Computed properties of MgGa2S4 (Cmcm)

MgGa2S4 was derived from MgAl2O4 (Cmcm) by replacing Al by Ga, then replacing O by S.

r2SCAN: meta-GGA DFT (our DFT code), gave the structure
HSE06: hybrid DFT (our DFT code), at the r2SCAN geometry
PBEsol: plane-wave DFT (our DFT code), relaxed for itself

Computing times, on virtual CPUs of a shared AMD EPYC server
Method | k-points | One run
r2SCAN (our DFT code) | 9×9×3 | 1.9 min on 1 CPU
r2SCAN (VASP) | 9×9×3 | not given
PBEsol (our DFT code) | 9×9×3 | 80 s on 1 CPU
r2SCAN (our DFT code, second run) | 9×9×3 | 48 s on 1 CPU
rMS-RPBEl (VASP) | 9×9×3 | not given
HSE06 (our DFT code) | 9×9×3 | 56 s on 8 CPUs
r2SCAN0 (VASP) | 5×5×2 | not given
One run is the wall time to compute the 14-atom cell from scratch, at fixed geometry with those k-points, plus any analysis of its bands, orbitals and charges, which differs between methods.

A machine-learned potential finds that this structure, once disturbed, distorts and gains at least 146 meV per atom. The formation energy's elemental references include the S8 molecule.

data_MgGa2S4
_symmetry_space_group_name_H-M 'Cmcm'
_symmetry_Int_Tables_number 63
_cell_length_a 3.579
_cell_length_b 11.792
_cell_length_c 11.719
_cell_angle_alpha 90
_cell_angle_beta 90
_cell_angle_gamma 90
loop_
_atom_site_label
_atom_site_fract_x
_atom_site_fract_y
_atom_site_fract_z
S1 0 0 0
S2 0 0.5485 0.25
S3 0 0.2788 0.1149
Mg1 0 0.1003 0.75
Ga1 0 0.639 0.0694

Mg has 6 S at 2.51 to 2.78 Å; Ga has 6 S at 2.37 to 2.56 Å.

Property | r2SCAN | HSE06 | PBEsol
Band gap (eV) | 0.39 | 0.83 | 0.04
Formation energy (eV/atom) | −0.873 | n/a | −0.780
Volume per atom (Å³) | 17.66 | n/a | 17.37
Bulk modulus (GPa) | n/a | n/a | 86
Harmonic-mean electron mass (m_e) | 0.266 | 0.266 | n/a
Harmonic-mean hole mass (m_e) | n/a | 0.57 | n/a

In r2SCAN the gap is indirect; the valence edge is mainly S p; the conduction edge is mainly Ga s and S p. r2SCAN0 typically makes a semiconductor's gap 0.7 eV too wide. The hybrid r2SCAN0 in the program VASP disagrees on the band gap, giving 1.69 eV.

At 0 K, PBEsol finds it unstable, with imaginary vibration at the zone centre (down to 103i cm⁻¹).